Relaxed structures: Zr2TiSnN4Cl4

In Zr2TiSnN4Cl4, one Zr atom in 6 was replaced by Sb, Hf or Ta. All runs used one cell of 36 atoms, in which the atoms and the lattice relaxed.

Sb substituting for Zr in Zr2TiSnN4Cl4 (Fmm2), 1 in 6, spin-polarized, relaxed in PBE+D3(BJ):
36
Lattice="-0.0064 8.1155 0 0.0032 -4.0578 -8.0775 -10.4841 -4.0496 0" pbc="T T T"
N -8.735 -6.095 -7.675
N -8.737 -2.007 -7.675
N -1.762 2.01 -7.685
N -5.233 2.053 -7.685
N -5.211 -2.048 -7.647
N -1.777 -2.005 -7.647
Ti -8.736 -4.051 -7.345
Ti -1.718 -4.133 -7.306
Ti -5.271 0.081 -7.306
Sn -5.211 -4.061 -7.025
Sn -8.739 0.007 -7.029
Sn -1.777 0.009 -7.025
Cl -7.062 -4.059 -5.35
Cl -10.41 -4.043 -5.35
Cl -6.918 0.016 -5.317
Cl -3.589 0.067 -5.315
Cl -3.406 3.996 -5.315
Cl -0.077 4.048 -5.317
Cl -5.371 2.024 -2.854
Cl -1.624 2.039 -2.854
Cl -8.717 -2.096 -2.803
Cl -1.731 -2.067 -2.837
Cl -5.257 -1.985 -2.837
Cl -8.762 2.109 -2.803
Zr -3.501 6.089 -0.969
Zr -7.007 -2.017 -0.89
Zr -10.472 2.03 -0.89
Zr -6.979 2.031 -0.884
Zr -0.016 2.033 -0.884
Sb -3.497 2.032 -0.827
N -10.341 0.008 -0.358
N -7.137 0.006 -0.358
N -3.346 -0.024 -0.351
N -3.648 4.087 -0.351
N -0.14 -0.003 -0.315
N -6.855 4.066 -0.315

Hf substituting for Zr in Zr2TiSnN4Cl4 (Fmm2), 1 in 6, relaxed in PBE+D3(BJ):
36
Lattice="0.0039 8.1029 0 -0.002 -4.0515 -8.0538 -10.4607 -4.0566 0" pbc="T T T"
N -5.227 2.045 -7.651
N -1.743 2.003 -7.651
N -8.723 -6.105 -7.643
N -5.216 -2.056 -7.643
N -8.712 -2.006 -7.643
N -1.758 -1.999 -7.643
Ti -8.718 -4.056 -7.312
Ti -1.752 -4.065 -7.319
Ti -5.223 0.01 -7.319
Sn -5.228 -4.057 -7.004
Sn -8.716 -0.004 -6.998
Sn -1.747 0.002 -7.004
Cl -7.052 -4.062 -5.308
Cl -10.383 -4.049 -5.308
Cl -6.891 0 -5.307
Cl -3.571 0.011 -5.31
Cl -3.4 4.037 -5.31
Cl -0.08 4.048 -5.307
Cl -8.731 -2.076 -2.808
Cl -1.735 -2.069 -2.82
Cl -5.239 -1.986 -2.82
Cl -5.199 1.974 -2.793
Cl -8.7 2.068 -2.808
Cl -1.771 2.074 -2.793
Zr -6.98 -2.032 -0.891
Zr -10.451 2.024 -0.891
Zr -6.962 2.019 -0.88
Hf -3.485 2.024 -0.874
Zr -0.008 2.029 -0.88
Zr -3.483 6.075 -0.907
N -10.308 -0.001 -0.35
N -7.124 -0.007 -0.35
N -3.337 -0.005 -0.363
N -3.633 4.053 -0.363
N -0.153 0.001 -0.349
N -6.818 4.048 -0.349

Ta substituting for Zr in Zr2TiSnN4Cl4 (Fmm2), 1 in 6, relaxed in PBE+D3(BJ):
36
Lattice="0.016 8.135 0 -0.008 -4.0675 -8.0402 -10.426 -4.0884 0" pbc="T T T"
N -8.704 -6.098 -7.667
N -8.675 -2.072 -7.667
N -5.139 -2.04 -7.66
N -1.814 -2.042 -7.66
N -5.19 1.981 -7.685
N -1.747 2.072 -7.685
Ti -8.69 -4.085 -7.265
Ti -1.743 -4.102 -7.295
Ti -5.211 0.02 -7.295
Sn -5.227 -4.114 -6.997
Sn -8.682 -0.017 -7.014
Sn -1.726 0.033 -6.997
Cl -10.298 -4.067 -5.279
Cl -7.081 -4.103 -5.279
Cl -6.815 -0.017 -5.308
Cl -3.601 0.033 -5.312
Cl -3.336 4.021 -5.312
Cl -0.122 4.071 -5.308
Cl -1.723 -2.054 -2.838
Cl -8.734 -2.042 -2.816
Cl -5.23 -2.028 -2.838
Cl -8.63 2.007 -2.816
Cl -5.091 2.014 -2.731
Cl -1.847 2.039 -2.731
Zr -6.964 -2.056 -0.898
Zr -10.4 2.021 -0.898
Zr -6.928 2.003 -0.879
Zr -0.009 2.051 -0.879
Zr -3.461 6.094 -0.92
Ta -3.469 2.027 -0.758
N -3.399 0.028 -0.384
N -3.538 4.026 -0.384
N -10.35 -0.013 -0.307
N -7.013 -0.022 -0.307
N -0.103 0.01 -0.326
N -6.835 4.043 -0.326
